Tetragonal CaZnRuSi2 from first principles

CaZnRuSi2 was modelled from CaPdRuGe2 (I-4m2) by replacing Ge by Si, then replacing Pd by Zn.

Method
r2SCAN: meta-GGA DFT (our DFT code), gave the structure
HSE06: hybrid DFT (our DFT code), relaxed for itself
PBEsol: plane-wave DFT (our DFT code), relaxed for itself
MACE-MPA-0: machine-learned potential, relaxed for itself

Computing times, on virtual CPUs of a shared AMD EPYC server
Method | k-points | One run
r2SCAN (our DFT code) | 10×10×10 | 55 s on 1 CPU
PBEsol (our DFT code) | 10×10×10 | 32 s on 1 CPU
rSCAN (VASP) | 10×10×10 | not given
r2SCAN-L (VASP) | 10×10×10 | not given
HSE06 (our DFT code) | 8×8×8 | 46 s on 4 CPUs
MACE-MPA-0 | n/a | under 1 s on 1 CPU
One run is the wall time to compute the 5-atom cell from scratch, at fixed geometry with those k-points, plus any analysis of its bands, orbitals and charges, which differs between methods.

HSE06 tends to make a metal's bands too wide and its moments too large, so a GGA is often nearer to measurement. The density of states is a broadened average over interpolated bands, and can be 20% or more from the value at the Fermi level itself.

Structure
{"space_group": "I-4m2 (No. 119)", "abc_angstrom": [4.037, 4.037, 10.324], "angles": [90, 90, 90], "sites": [["Ca", "2a", 0, 0, 0], ["Si", "4e", 0, 0, 0.3816], ["Ru", "2d", 0.5, 0, 0.25], ["Zn", "2c", 0, 0.5, 0.25]]}

Properties
Property | r2SCAN | HSE06 | PBEsol | MACE-MPA-0
Formation energy (eV/atom) | −0.487 | −0.459 | −0.474 | −0.457
Volume per atom (Å³) | 16.82 | 16.81 | 16.51 | 16.96
Bulk modulus (GPa) | n/a | 112 | 115 | 109
Density of states at E_F (states/eV per atom) | 0.48 | 0.41 | 0.51 | n/a
Shear modulus (GPa) | n/a | n/a | 56 | 51
Debye temperature from elasticity (K) | n/a | n/a | 423 | 408
Highest phonon at Γ (cm⁻¹) | 388 | n/a | 399 | 356

It has no band gap in r2SCAN, and the states at the Fermi level are mainly Ru d and Si p. It has none in HSE06 either.

Stability
At 0 K, r2SCAN finds no imaginary vibration at the zone centre.